Relaxed structures: InSe

Sheets with different numbers of (001) layers were taken from layered InSe, stacked as in the bulk. Each sheet stands free in vacuum, and its atoms and in-plane lattice relaxed.

A sheet of InSe (C2/m), 1 layer, relaxed in PBE+D3(BJ) (VASP):
4
Lattice="5.9201 -0.081 0 -1.3322 3.8233 0 0 0 16.0825" pbc="T T F"
Se 2.968 1.034 6.329
In 3.312 3.298 7.706
In 1.276 0.445 8.377
Se 1.62 2.708 9.754

A sheet of InSe (C2/m), 2 layers, relaxed in PBE+D3(BJ) (VASP):
8
Lattice="6.078 -0.0387 0 -1.3401 3.8459 0 0 0 20.2934" pbc="T T F"
Se 3.03 1.056 6.191
In 3.374 3.332 7.574
In 1.228 0.428 8.11
Se 1.567 2.702 9.491
Se 4.629 1.613 10.803
In 0.23 0.08 12.183
In 2.823 0.984 12.72
Se 3.166 3.26 14.103

A sheet of InSe (C2/m), 3 layers, relaxed in PBE+D3(BJ) (VASP):
12
Lattice="6.1455 -0.0257 0 -1.3466 3.8647 0 0 0 24.5043" pbc="T T F"
Se 3.064 1.068 6.164
In 3.404 3.353 7.546
In 1.221 0.425 8.037
Se 1.553 2.708 9.42
Se 4.672 1.628 10.652
In 0.177 0.062 12.068
In 2.775 0.967 12.436
Se 3.079 3.24 13.852
Se 0.052 2.185 15.084
In 1.731 0.603 16.467
In 4.347 1.515 16.958
Se 4.687 3.8 18.341

A sheet of InSe (C2/m), 4 layers, relaxed in PBE+D3(BJ) (VASP):
16
Lattice="6.1734 -0.0192 0 -1.3486 3.8705 0 0 0 28.7152" pbc="T T F"
Se 3.058 1.065 6.098
In 3.397 3.354 7.48
In 1.199 0.418 7.956
Se 1.53 2.703 9.341
Se 4.67 1.627 10.569
In 0.147 0.051 11.989
In 2.755 0.96 12.334
Se 3.058 3.236 13.753
Se 0.043 2.185 14.962
In 1.695 0.59 16.382
In 4.302 1.499 16.726
Se 4.604 3.774 18.146
Se 1.57 2.717 19.375
In 3.25 1.133 20.759
In -0.297 2.067 21.236
Se 1.392 0.485 22.617
